Orthorhombic Ta3NbV6Si6 from first principles

The starting structure is that of Ta3V7Si6 (P-62m), with 1/7 of the V replaced by Nb in one ordered arrangement.

Our DFT code relaxed the cell in r2SCAN, with our DFT code's soft PAW datasets, plane waves to 500 eV, Gaussian smearing of 0.1 eV. A copy was also relaxed with PBEsol (our DFT code), the machine-learned potential PET-MAD-S 1.6 and the hybrid HSE06 (our DFT code).

Computing times, on virtual CPUs of a shared AMD EPYC server
Method | k-points | One run
r2SCAN (our DFT code) | 7×5×5 | 2.5 min on 1 CPU
r2SCAN (VASP) | 7×5×5 | not given
PBEsol (our DFT code) | 7×5×5 | 85 s on 1 CPU
r2SCAN+SOC (our DFT code) | 7×5×5 | 1.7 min on 4 CPUs
HSE06 (our DFT code) | 7×5×5 | 98 s on 8 CPUs
PET-MAD-S 1.6 | n/a | under 1 s on 1 CPU
One run is the wall time to compute the 16-atom cell from scratch, at fixed geometry with those k-points, plus any analysis of its bands, orbitals and charges, which differs between methods.

HSE06 tends to make a metal's bands too wide and its moments too large, so a GGA is often nearer to measurement. The density of states is a broadened average over interpolated bands, and can be 20% or more from the value at the Fermi level itself.

The crystal is orthorhombic, Amm2 (No. 38), with a = 4.889 Å, b = 12.906 Å, c = 7.113 Å. Its sites are Si 4e (1/2, 0.2041, 0.199), 2b (1/2, 0, 0.604), 4d (0, 0.2988, 0.299), 2a (0, 0, 0.412); V 8f (0.250, 0.1651, 0.500), 4e (1/2, 0.3715, 0.375); Nb 2b (1/2, 0, 0.200); Ta 4d (0, 0.1250, 0.126), 2a (0, 0, 0.787).

Property | r2SCAN | PBEsol | PET-MAD-S 1.6 | HSE06
Formation energy (eV/atom) | −0.643 | −0.656 | −0.642 | −0.714
Bulk modulus (GPa) | n/a | 215 | 190 | n/a
Density of states within 0.4 eV of E_F (states/eV per atom) | 0.61 | 0.67 | n/a | 0.43

VdW-DF2 in the program VASP disagrees on the formation energy, giving −0.336 eV/atom.

At 0 K, PBEsol finds no imaginary vibration at the zone centre.